Relaxed structures: Ge3STe2

In Ge3STe2, one S atom in 8 (site 2 of 2) was replaced by O, P or As. All runs used one cell of 48 atoms, in which the atoms and the lattice relaxed.

Ge3STe2 (P1), relaxed in PBEsol:
48
Lattice="-2.1458 -8.2294 6.5626 10.7267 -2.3188 -0.4239 -2.4748 8.5166 6.8051" pbc="T T T"
S 8.025 -2.021 1.316
Te 4.613 0.024 1.473
Te 1.192 -2.029 1.666
Ge 9.419 -4.481 2.659
Ge 9.336 -0.295 2.719
Ge 6.152 -2.194 2.853
Ge 6.069 1.993 2.914
Ge 2.546 -4.378 3.262
Ge 2.464 -0.191 3.322
Te 7.103 -4.192 4.655
Te 7.02 -0.006 4.715
Te -0.117 -4.011 4.81
Te 6.938 4.181 4.776
S 3.526 -6.08 4.89
Te -0.2 0.176 4.871
Te -0.282 4.362 4.931
S 3.443 -1.893 4.95
S 3.361 2.293 5.011
Ge 8.5 -6.467 6.163
Ge 8.418 -2.28 6.224
Ge 4.83 -8.651 6.256
Ge 1.47 -6.242 6.274
Ge 4.748 -4.464 6.316
Ge 1.388 -2.055 6.335
Ge 8.336 1.906 6.284
Ge 8.253 6.093 6.345
Ge 4.665 -0.278 6.377
Ge 1.306 2.131 6.395
Ge 4.583 3.909 6.437
Ge 1.223 6.318 6.456
S 5.797 -6.064 7.939
S 5.714 -1.877 7.999
Te 2.385 -4.019 8.096
S 5.632 2.309 8.06
Te 2.303 0.167 8.157
Te 2.221 4.354 8.218
Te -1.036 -6.072 8.289
Te -1.118 -1.885 8.349
Te -1.2 2.301 8.41
Ge 7.108 -4.338 9.342
Ge 7.026 -0.151 9.403
Ge 3.841 -2.05 9.537
Ge 3.759 2.137 9.598
Ge 0.236 -4.234 9.945
Ge 0.153 -0.048 10.006
Te 4.71 0.138 11.399
S 1.133 -1.749 11.634
Te -2.51 0.319 11.554

Ge3STe2 (P1), relaxed in r2SCAN:
48
Lattice="-2.0526 -8.5421 6.4337 10.9695 -2.74 -0.6015 -2.8162 9.2271 7.0097" pbc="T T T"
S 8.097 -2.194 1.238
Te 4.699 -0.016 1.396
Te 1.245 -2.111 1.613
Ge 9.639 -5.001 2.46
Ge 9.448 -0.559 2.604
Ge 6.258 -2.521 2.774
Ge 6.068 1.921 2.918
Ge 2.693 -4.721 3.092
Ge 2.502 -0.278 3.236
Te 7.31 -4.509 4.466
Te 7.12 -0.066 4.61
Te -0.069 -4.077 4.727
S 3.634 -6.317 4.776
Te 6.929 4.376 4.754
S 3.443 -1.875 4.92
Te -0.259 0.365 4.871
Te -0.45 4.807 5.015
S 3.252 2.567 5.064
Ge 5.042 -9.177 6.036
Ge 1.577 -6.604 6.151
Ge 4.851 -4.734 6.18
Ge 1.386 -2.162 6.295
Ge 4.66 -0.292 6.324
Ge 1.195 2.281 6.439
Ge -2.161 -4.339 6.496
Ge 4.469 4.15 6.468
Ge -2.352 0.103 6.64
Ge 1.004 6.723 6.583
Ge -2.542 4.545 6.784
Ge -2.733 8.988 6.928
S 5.853 -6.294 7.816
Te 2.455 -4.116 7.973
S 5.662 -1.852 7.96
Te 2.264 0.326 8.117
S 5.471 2.59 8.104
Te -0.999 -6.21 8.19
Te -1.19 -1.768 8.334
Te 2.073 4.769 8.261
Te -1.381 2.674 8.478
Ge 7.205 -4.659 9.181
Ge 7.014 -0.216 9.325
Ge 3.824 -2.178 9.496
Ge 3.633 2.264 9.64
Ge 0.259 -4.378 9.813
Ge 0.068 0.064 9.957
Te 4.685 0.276 11.332
S 1.008 -1.532 11.641
Te -2.694 0.708 11.592

Ge3STe2 (P1), relaxed in HSE06:
48
Lattice="-2.0695 -8.4549 6.4451 10.9451 -2.6649 -0.5745 -2.7643 9.0904 6.9866" pbc="T T T"
S 8.09 -2.154 1.261
Te 4.689 -0.013 1.404
Te 1.237 -2.098 1.612
Ge 9.617 -4.89 2.502
Ge 9.443 -0.503 2.638
Ge 6.253 -2.45 2.789
Ge 6.079 1.936 2.925
Ge 2.671 -4.652 3.101
Ge 2.497 -0.265 3.237
Te 7.294 -4.444 4.484
Te 7.12 -0.058 4.619
Te -0.071 -4.05 4.732
S 3.614 -6.251 4.794
Te 6.947 4.329 4.755
S 3.44 -1.865 4.929
Te -0.245 0.336 4.867
Te -0.418 4.722 5.003
S 3.266 2.521 5.064
Ge 5.008 -9.055 6.068
Ge 1.564 -6.507 6.17
Ge 4.835 -4.668 6.203
Ge 1.39 -2.12 6.306
Ge 4.661 -0.282 6.339
Ge 1.216 2.266 6.441
Ge -2.161 -4.287 6.494
Ge 4.487 4.104 6.474
Ge -2.335 0.099 6.63
Ge 1.042 6.652 6.577
Ge -2.508 4.485 6.765
Ge -2.682 8.872 6.901
S 5.846 -6.223 7.841
Te 2.446 -4.082 7.985
S 5.673 -1.837 7.976
Te 2.273 0.305 8.12
S 5.499 2.55 8.112
Te -1.006 -6.167 8.193
Te -1.179 -1.78 8.328
Te 2.099 4.691 8.255
Te -1.353 2.606 8.464
Ge 7.2 -4.572 9.218
Ge 7.026 -0.185 9.353
Ge 3.836 -2.133 9.505
Ge 3.662 2.254 9.641
Ge 0.254 -4.334 9.817
Ge 0.08 0.053 9.953
Te 4.703 0.26 11.335
S 1.023 -1.547 11.645
Te -2.661 0.654 11.583

O substituting for S (site 2 of 2) in Ge3STe2 (P1), 1 in 8, relaxed in PBEsol:
48
Lattice="-2.1317 -8.2386 6.4981 10.7312 -2.3715 -0.4583 -2.5254 8.588 6.7938" pbc="T T T"
S 8.036 -2.114 1.264
Te 4.644 -0.018 1.44
Te 1.2 -2.031 1.644
Ge 9.364 -4.544 2.579
Ge 9.36 -0.367 2.67
Ge 6.186 -2.247 2.83
Ge 6.093 1.976 2.88
Ge 2.52 -4.413 3.26
Ge 2.482 -0.263 3.281
Te 7.118 -4.267 4.603
Te 7.051 -0.056 4.662
Te 6.886 4.202 4.739
S 3.521 -6.075 4.844
Te -0.131 -4.042 4.753
Te -0.18 0.184 4.831
S 3.45 -2.045 4.896
Te -0.348 4.417 4.91
O 3.051 2.926 5.167
Ge 4.867 -8.745 6.17
Ge 1.468 -6.27 6.232
Ge 8.286 1.87 6.238
Ge 1.454 2.326 6.23
Ge 4.717 -4.442 6.251
Ge 1.39 -2.102 6.284
Ge 4.654 -0.391 6.294
Ge 4.332 4.002 6.27
Ge 1.153 6.377 6.452
Ge -2.203 -4.198 6.563
Ge -2.275 0.032 6.596
Ge -2.505 8.507 6.747
S 5.792 -6.075 7.857
S 5.684 -1.903 7.894
Te 2.298 0.204 8.01
S 5.532 2.362 7.963
Te 2.365 -4.053 8.059
Te 2.149 4.413 8.22
Te -0.975 -6.097 8.272
Te -1.108 -1.895 8.306
Te -1.184 2.319 8.339
Ge 7.081 -4.335 9.237
Ge 7.032 -0.122 9.293
Ge 3.805 -2.048 9.441
Ge 3.715 2.147 9.513
Ge 0.157 -0.023 9.879
Ge 0.252 -4.231 10.064
Te 4.696 0.14 11.288
Te -2.527 0.382 11.46
S 1.109 -1.772 11.56

P substituting for S (site 2 of 2) in Ge3STe2 (P1), 1 in 8, relaxed in PBEsol:
48
Lattice="-2.138 -8.2633 6.5598 10.6388 -2.3453 -0.4592 -2.4937 8.5383 6.7749" pbc="T T T"
S 7.938 -2.008 1.293
Te 4.544 0.031 1.469
Te 1.182 -2.042 1.669
Ge 9.35 -4.524 2.601
Ge 9.206 -0.321 2.674
Ge 6.067 -2.206 2.832
Ge 5.957 1.982 2.919
Ge 2.536 -4.41 3.229
Ge 2.497 -0.057 3.416
Te 7.015 -4.227 4.601
Te 6.939 -0.008 4.666
Te 6.839 4.171 4.724
Te -0.13 -4.023 4.799
Te -0.234 0.15 4.846
S 3.481 -6.132 4.866
S 3.39 -1.82 4.911
P 3.372 2.059 4.881
Te -0.286 4.375 4.906
Ge 8.404 -6.477 6.127
Ge 4.77 -8.642 6.239
Ge 1.423 -6.268 6.26
Ge 4.699 -4.507 6.308
Ge 1.33 -2.062 6.308
Ge 4.585 -0.155 6.268
Ge 1.347 2.074 6.283
Ge 4.513 3.733 6.335
Ge 1.158 6.321 6.403
Ge -2.314 0.024 6.671
Ge -2.371 4.301 6.714
Ge -2.485 8.415 6.779
S 5.73 -6.104 7.899
S 5.648 -1.885 7.95
S 5.574 2.219 7.992
Te 2.336 -4.035 8.064
Te 2.246 0.132 8.121
Te 2.18 4.337 8.146
Te -1.084 -6.092 8.256
Te -1.147 -1.901 8.324
Te -1.258 2.306 8.367
Ge 7.005 -4.378 9.289
Ge 6.907 -0.191 9.32
Ge 3.791 -2.054 9.48
Ge 3.692 2.1 9.539
Ge 0.279 -4.403 9.989
Ge 0.111 -0.04 9.993
Te 4.608 0.112 11.356
Te -2.536 0.307 11.536
S 1.066 -1.723 11.579

P substituting for S (site 2 of 2) in Ge3STe2 (P1), 1 in 8, relaxed in r2SCAN:
48
Lattice="-1.9826 -8.4795 6.4148 10.9363 -2.8329 -0.6369 -2.9019 9.2401 7.0356" pbc="T T T"
S 8.051 -2.232 1.212
Te 4.63 -0.032 1.425
Te 1.223 -2.107 1.625
Ge 9.674 -5.071 2.385
Ge 9.403 -0.635 2.58
Ge 6.218 -2.566 2.738
Ge 5.992 1.89 2.926
Ge 2.733 -4.714 3.052
Ge 2.508 -0.123 3.321
Te 7.26 -4.56 4.43
Te 7.015 -0.092 4.602
S 3.649 -6.323 4.746
Te -0.056 -4.037 4.737
Te 6.82 4.27 4.743
S 3.387 -1.748 4.917
Te -0.301 0.342 4.871
P 3.305 2.222 4.924
Te -0.507 4.807 5.035
Ge 5.083 -9.116 6.006
Ge 1.619 -6.567 6.128
Ge 4.878 -4.72 6.158
Ge 1.35 -2.116 6.312
Ge 4.607 -0.137 6.25
Ge 1.302 2.197 6.321
Ge 4.43 3.915 6.352
Ge -2.149 -4.25 6.495
Ge 0.915 6.703 6.591
Ge -2.368 0.146 6.668
Ge -2.589 4.637 6.81
Ge -2.815 8.978 6.982
S 5.869 -6.281 7.773
Te 2.444 -4.101 7.956
S 5.637 -1.832 7.956
Te 2.219 0.286 8.135
S 5.454 2.47 8.074
Te -1.025 -6.175 8.151
Te 1.997 4.721 8.243
Te -1.225 -1.731 8.331
Te -1.488 2.71 8.487
Ge 7.202 -4.67 9.154
Ge 6.966 -0.251 9.313
Ge 3.824 -2.157 9.466
Ge 3.599 2.238 9.602
Ge 0.366 -4.517 9.866
Ge 0.027 0.122 9.963
Te 4.572 0.26 11.348
S 0.956 -1.459 11.631
Te -2.715 0.744 11.628

P substituting for S (site 2 of 2) in Ge3STe2 (P1), 1 in 8, relaxed in HSE06:
48
Lattice="-2.0062 -8.4124 6.3971 10.8967 -2.7699 -0.6316 -2.8545 9.1681 7.0386" pbc="T T T"
S 8.041 -2.183 1.22
Te 4.617 -0.022 1.435
Te 1.215 -2.092 1.621
Ge 9.634 -4.98 2.378
Ge 9.382 -0.574 2.588
Ge 6.198 -2.511 2.731
Ge 5.97 1.914 2.934
Ge 2.701 -4.659 3.034
Ge 2.485 -0.109 3.307
Te 7.235 -4.502 4.435
Te 6.991 -0.064 4.62
S 3.616 -6.264 4.747
Te -0.053 -4.004 4.725
Te 6.827 4.265 4.753
S 3.369 -1.726 4.915
Te -0.291 0.332 4.869
P 3.313 2.221 4.924
Te -0.47 4.763 5.044
Ge 5.035 -9.01 5.994
Ge 1.589 -6.487 6.118
Ge 4.848 -4.662 6.158
Ge 4.585 -0.092 6.241
Ge 1.342 -2.067 6.303
Ge 1.3 2.209 6.318
Ge 4.43 3.919 6.35
Ge -2.157 -4.201 6.462
Ge 0.94 6.679 6.599
Ge -2.365 0.151 6.654
Ge -2.564 4.607 6.804
Ge -2.779 8.92 6.97
S 5.838 -6.215 7.776
Te 2.432 -4.062 7.947
S 5.639 -1.793 7.959
Te -1.043 -6.124 8.137
Te 2.212 0.303 8.14
S 5.465 2.465 8.062
Te -1.222 -1.724 8.331
Te 2.022 4.694 8.251
Te -1.463 2.683 8.486
Ge 7.171 -4.585 9.153
Ge 6.955 -0.198 9.31
Ge 3.814 -2.1 9.449
Ge 3.611 2.261 9.585
Ge 0.34 -4.455 9.832
Ge 0.016 0.141 9.952
Te 4.577 0.285 11.342
S 0.957 -1.435 11.628
Te -2.692 0.734 11.62

As substituting for S (site 2 of 2) in Ge3STe2 (P1), 1 in 8, relaxed in PBEsol:
48
Lattice="-2.135 -8.2742 6.5679 10.6462 -2.3523 -0.4571 -2.4959 8.553 6.7857" pbc="T T T"
S 7.946 -2.015 1.296
Te 4.55 0.023 1.465
Te 1.171 -2.06 1.655
Ge 9.354 -4.544 2.623
Ge 9.216 -0.32 2.679
Ge 6.071 -2.215 2.834
Ge 5.939 1.976 2.938
Ge 2.536 -4.417 3.243
Ge 2.476 -0.12 3.383
Te 7.024 -4.225 4.611
Te 6.942 -0.018 4.671
Te 6.858 4.179 4.735
Te -0.126 -4.031 4.816
S 3.487 -6.135 4.873
S 3.393 -1.85 4.911
Te -0.231 0.17 4.862
As 3.424 2.09 4.867
Te -0.291 4.378 4.912
Ge 8.405 -6.498 6.141
Ge 4.779 -8.671 6.248
Ge 8.327 -2.319 6.217
Ge 1.428 -6.284 6.27
Ge 4.711 -4.517 6.319
Ge 1.328 -2.066 6.318
Ge 4.594 -0.203 6.283
Ge 1.308 2.084 6.324
Ge 4.571 3.816 6.406
Ge 1.157 6.321 6.413
Ge -2.382 4.29 6.714
Ge -2.486 8.436 6.781
S 5.736 -6.111 7.913
S 5.662 -1.904 7.974
S 5.6 2.247 8.034
Te 2.346 -4.033 8.066
Te 2.255 0.14 8.142
Te 2.176 4.348 8.167
Te -1.08 -6.093 8.263
Te -1.15 -1.891 8.329
Te -1.256 2.312 8.381
Ge 7.006 -4.393 9.298
Ge 6.918 -0.195 9.341
Ge 3.798 -2.064 9.498
Ge 3.697 2.11 9.561
Ge 0.252 -4.335 9.945
Ge 0.12 -0.045 10.005
Te 4.616 0.115 11.37
S 1.071 -1.737 11.596
Te -2.529 0.31 11.551

As substituting for S (site 2 of 2) in Ge3STe2 (P1), 1 in 8, relaxed in r2SCAN:
48
Lattice="-1.9821 -8.4905 6.4278 10.9437 -2.8356 -0.6341 -2.9012 9.2512 7.0489" pbc="T T T"
S 8.056 -2.223 1.221
Te 4.635 -0.037 1.428
Te 1.218 -2.127 1.619
Ge 9.684 -5.084 2.407
Ge 9.409 -0.625 2.591
Ge 6.221 -2.562 2.744
Ge 5.991 1.885 2.94
Ge 2.731 -4.721 3.061
Ge 2.507 -0.162 3.31
Te 7.263 -4.558 4.439
Te 7.019 -0.096 4.615
S 3.654 -6.33 4.759
Te -0.053 -4.047 4.751
Te 6.834 4.282 4.761
S 3.398 -1.771 4.919
Te -0.307 0.358 4.892
As 3.343 2.236 4.914
Te -0.506 4.809 5.046
Ge 5.086 -9.131 6.018
Ge 1.625 -6.578 6.141
Ge 4.89 -4.732 6.172
Ge 1.358 -2.12 6.315
Ge 4.624 -0.172 6.268
Ge 1.257 2.201 6.374
Ge 4.489 3.978 6.421
Ge -2.157 -4.261 6.499
Ge 0.919 6.704 6.602
Ge -2.38 0.148 6.677
Ge -2.59 4.637 6.823
Ge -2.809 8.987 6.992
S 5.879 -6.29 7.791
Te 2.446 -4.095 7.962
S 5.65 -1.85 7.984
S 5.479 2.483 8.115
Te -1.036 -6.173 8.159
Te 2.22 0.287 8.159
Te -1.23 -1.729 8.341
Te 1.998 4.735 8.268
Te -1.488 2.713 8.505
Ge 7.212 -4.683 9.172
Ge 6.975 -0.259 9.338
Ge 3.83 -2.165 9.489
Ge 3.606 2.238 9.628
Ge 0.336 -4.459 9.823
Ge 0.033 0.113 9.984
Te 4.577 0.258 11.369
S 0.962 -1.469 11.655
Te -2.707 0.746 11.653

As substituting for S (site 2 of 2) in Ge3STe2 (P1), 1 in 8, relaxed in HSE06:
48
Lattice="-1.9986 -8.413 6.4073 10.8956 -2.7727 -0.6237 -2.8496 9.1739 7.0545" pbc="T T T"
S 8.043 -2.18 1.235
Te 4.617 -0.028 1.438
Te 1.211 -2.112 1.614
Ge 9.638 -4.983 2.407
Ge 9.38 -0.562 2.605
Ge 6.195 -2.503 2.744
Ge 2.701 -4.662 3.045
Ge 5.958 1.907 2.954
Ge 2.475 -0.144 3.294
Te 7.237 -4.498 4.449
Te 6.994 -0.072 4.636
Te -0.048 -4.007 4.738
S 3.626 -6.271 4.76
Te 6.837 4.27 4.775
S 3.379 -1.746 4.918
Te -0.292 0.355 4.895
As 3.353 2.234 4.915
Te -0.471 4.765 5.059
Ge 5.041 -9.018 6.008
Ge 1.598 -6.49 6.13
Ge 4.863 -4.672 6.174
Ge 1.351 -2.066 6.308
Ge 4.6 -0.13 6.262
Ge 1.257 2.218 6.374
Ge 4.488 3.985 6.421
Ge -2.161 -4.205 6.467
Ge 0.945 6.679 6.617
Ge -2.374 0.159 6.668
Ge -2.568 4.604 6.819
Ge -2.77 8.922 6.98
S 5.848 -6.219 7.799
Te 2.439 -4.053 7.954
S 5.654 -1.811 7.989
Te -1.043 -6.12 8.141
S 5.493 2.488 8.109
Te 2.22 0.306 8.164
Te -1.219 -1.719 8.344
Te 2.025 4.705 8.28
Te -1.452 2.682 8.504
Ge 7.181 -4.588 9.174
Ge 6.967 -0.202 9.34
Ge 3.82 -2.103 9.474
Ge 3.619 2.269 9.615
Ge 0.314 -4.391 9.786
Ge 0.031 0.135 9.976
Te 4.586 0.285 11.364
Te -2.676 0.737 11.642
S 0.973 -1.443 11.656
